Relaxed structures: MgScSe2

In MgScSe2, every Mg atom was replaced by Zn, Cd or Ba. Each began in the structure of MgScSe2, and the atoms and the lattice relaxed within its symmetry.

MgScSe2 (R-3m), relaxed in PBEsol (our DFT code):
{"group": "R-3m", "cell": {"a": 3.763, "c": 19.539}, "sites": [["Mg", "3a", 0, 0, 0], ["Sc", "3b", 0, 0, 0.5], ["Se", "6c", 0, 0, 0.2513]]}

MgScSe2 (R-3m), relaxed in vdW-DF3-opt2 (Quantum ESPRESSO):
{"group": "R-3m", "cell": {"a": 3.786, "c": 19.656}, "sites": [["Mg", "3a", 0, 0, 0], ["Sc", "3b", 0, 0, 0.5], ["Se", "6c", 0, 0, 0.2516]]}

MgScSe2 (R-3m), relaxed in LDA (Quantum ESPRESSO):
{"group": "R-3m", "cell": {"a": 3.724, "c": 19.339}, "sites": [["Mg", "3a", 0, 0, 0], ["Sc", "3b", 0, 0, 0.5], ["Se", "6c", 0, 0, 0.2514]]}

MgScSe2 (R-3m), relaxed in SCAN (VASP):
{"group": "R-3m", "cell": {"a": 3.8, "c": 19.559}, "sites": [["Mg", "3a", 0, 0, 0], ["Sc", "3b", 0, 0, 0.5], ["Se", "6c", 0, 0, 0.2523]]}

MgScSe2 (R-3m), relaxed in HSE06 (our DFT code):
{"group": "R-3m", "cell": {"a": 3.786, "c": 19.629}, "sites": [["Mg", "3a", 0, 0, 0], ["Sc", "3b", 0, 0, 0.5], ["Se", "6c", 0, 0, 0.2517]]}

MgScSe2 (R-3m), relaxed in HISS (our DFT code):
{"group": "R-3m", "cell": {"a": 3.785, "c": 19.57}, "sites": [["Mg", "3a", 0, 0, 0], ["Sc", "3b", 0, 0, 0.5], ["Se", "6c", 0, 0, 0.2516]]}

ZnScSe2 (R-3m), relaxed in r2SCAN (our DFT code):
{"group": "R-3m", "cell": {"a": 3.77, "c": 19.986}, "sites": [["Sc", "3b", 0, 0, 0.5], ["Se", "6c", 0, 0, 0.2493], ["Zn", "3a", 0, 0, 0]]}

ZnScSe2 (R-3m), relaxed in PBEsol (our DFT code):
{"group": "R-3m", "cell": {"a": 3.705, "c": 19.89}, "sites": [["Sc", "3b", 0, 0, 0.5], ["Se", "6c", 0, 0, 0.2503], ["Zn", "3a", 0, 0, 0]]}

ZnScSe2 (R-3m), relaxed in LDA (Quantum ESPRESSO):
{"group": "R-3m", "cell": {"a": 3.662, "c": 19.65}, "sites": [["Sc", "3b", 0, 0, 0.5], ["Se", "6c", 0, 0, 0.2508], ["Zn", "3a", 0, 0, 0]]}

ZnScSe2 (R-3m), relaxed in SCAN (VASP):
{"group": "R-3m", "cell": {"a": 3.773, "c": 19.994}, "sites": [["Sc", "3b", 0, 0, 0.5], ["Se", "6c", 0, 0, 0.249], ["Zn", "3a", 0, 0, 0]]}

ZnScSe2 (R-3m), relaxed in HSE06 (our DFT code):
{"group": "R-3m", "cell": {"a": 3.773, "c": 20.164}, "sites": [["Sc", "3b", 0, 0, 0.5], ["Se", "6c", 0, 0, 0.2477], ["Zn", "3a", 0, 0, 0]]}

ZnScSe2 (R-3m), relaxed in HISS (our DFT code):
{"group": "R-3m", "cell": {"a": 3.779, "c": 20.123}, "sites": [["Sc", "3b", 0, 0, 0.5], ["Se", "6c", 0, 0, 0.2472], ["Zn", "3a", 0, 0, 0]]}

CdScSe2 (R-3m), unstable to distortion according to a learned potential, relaxed in PBEsol (our DFT code):
{"group": "R-3m", "cell": {"a": 3.802, "c": 21.09}, "sites": [["Cd", "3a", 0, 0, 0], ["Sc", "3b", 0, 0, 0.5], ["Se", "6c", 0, 0, 0.2421]]}

CdScSe2 (R-3m), unstable to distortion according to a learned potential, relaxed in LDA (Quantum ESPRESSO):
{"group": "R-3m", "cell": {"a": 3.763, "c": 20.818}, "sites": [["Cd", "3a", 0, 0, 0], ["Sc", "3b", 0, 0, 0.5], ["Se", "6c", 0, 0, 0.2426]]}

CdScSe2 (R-3m), unstable to distortion according to a learned potential, relaxed in SCAN (VASP):
{"group": "R-3m", "cell": {"a": 3.869, "c": 21.296}, "sites": [["Cd", "3a", 0, 0, 0], ["Sc", "3b", 0, 0, 0.5], ["Se", "6c", 0, 0, 0.2407]]}

CdScSe2 (R-3m), unstable to distortion according to a learned potential, relaxed in HSE06 (our DFT code):
{"group": "R-3m", "cell": {"a": 3.863, "c": 21.502}, "sites": [["Cd", "3a", 0, 0, 0], ["Sc", "3b", 0, 0, 0.5], ["Se", "6c", 0, 0, 0.2396]]}

CdScSe2 (R-3m), unstable to distortion according to a learned potential, relaxed in HISS (our DFT code):
{"group": "R-3m", "cell": {"a": 3.865, "c": 21.438}, "sites": [["Cd", "3a", 0, 0, 0], ["Sc", "3b", 0, 0, 0.5], ["Se", "6c", 0, 0, 0.2394]]}

BaScSe2 (R-3m), relaxed in PBEsol (our DFT code):
{"group": "R-3m", "cell": {"a": 4.074, "c": 21.443}, "sites": [["Ba", "3a", 0, 0, 0], ["Sc", "3b", 0, 0, 0.5], ["Se", "6c", 0, 0, 0.2338]]}

BaScSe2 (R-3m), relaxed in vdW-DF3-opt2 (Quantum ESPRESSO):
{"group": "R-3m", "cell": {"a": 4.107, "c": 21.637}, "sites": [["Ba", "3a", 0, 0, 0], ["Sc", "3b", 0, 0, 0.5], ["Se", "6c", 0, 0, 0.2335]]}

BaScSe2 (R-3m), relaxed in LDA (Quantum ESPRESSO):
{"group": "R-3m", "cell": {"a": 4.03, "c": 21.348}, "sites": [["Ba", "3a", 0, 0, 0], ["Sc", "3b", 0, 0, 0.5], ["Se", "6c", 0, 0, 0.2335]]}

BaScSe2 (R-3m), relaxed in SCAN (VASP):
{"group": "R-3m", "cell": {"a": 4.134, "c": 21.694}, "sites": [["Ba", "3a", 0, 0, 0], ["Sc", "3b", 0, 0, 0.5], ["Se", "6c", 0, 0, 0.2337]]}

BaScSe2 (R-3m), relaxed in HSE06 (our DFT code):
{"group": "R-3m", "cell": {"a": 4.119, "c": 21.639}, "sites": [["Ba", "3a", 0, 0, 0], ["Sc", "3b", 0, 0, 0.5], ["Se", "6c", 0, 0, 0.2335]]}

BaScSe2 (R-3m), relaxed in HISS (our DFT code):
{"group": "R-3m", "cell": {"a": 4.109, "c": 21.676}, "sites": [["Ba", "3a", 0, 0, 0], ["Sc", "3b", 0, 0, 0.5], ["Se", "6c", 0, 0, 0.2333]]}

ZnScSe2 (R-3m), held on the lattice of MgScSe2, relaxed in r2SCAN (our DFT code):
{"group": "R-3m", "cell": {"a": 3.809, "c": 19.557}, "sites": [["Sc", "3b", 0, 0, 0.5], ["Se", "6c", 0, 0, 0.2494], ["Zn", "3a", 0, 0, 0]]}

ZnScSe2 (R-3m), held on the lattice of MgScSe2, relaxed in PBEsol (our DFT code):
{"group": "R-3m", "cell": {"a": 3.763, "c": 19.539}, "sites": [["Sc", "3b", 0, 0, 0.5], ["Se", "6c", 0, 0, 0.25], ["Zn", "3a", 0, 0, 0]]}

ZnScSe2 (R-3m), held on the lattice of MgScSe2, relaxed in LDA (Quantum ESPRESSO):
{"group": "R-3m", "cell": {"a": 3.724, "c": 19.34}, "sites": [["Sc", "3b", 0, 0, 0.5], ["Se", "6c", 0, 0, 0.2504], ["Zn", "3a", 0, 0, 0]]}

ZnScSe2 (R-3m), held on the lattice of MgScSe2, relaxed in SCAN (VASP):
{"group": "R-3m", "cell": {"a": 3.8, "c": 19.559}, "sites": [["Sc", "3b", 0, 0, 0.5], ["Se", "6c", 0, 0, 0.2494], ["Zn", "3a", 0, 0, 0]]}

ZnScSe2 (R-3m), held on the lattice of MgScSe2, relaxed in HSE06 (our DFT code):
{"group": "R-3m", "cell": {"a": 3.786, "c": 19.628}, "sites": [["Sc", "3b", 0, 0, 0.5], ["Se", "6c", 0, 0, 0.2486], ["Zn", "3a", 0, 0, 0]]}

ZnScSe2 (R-3m), held on the lattice of MgScSe2, relaxed in HISS (our DFT code):
{"group": "R-3m", "cell": {"a": 3.785, "c": 19.567}, "sites": [["Sc", "3b", 0, 0, 0.5], ["Se", "6c", 0, 0, 0.2482], ["Zn", "3a", 0, 0, 0]]}
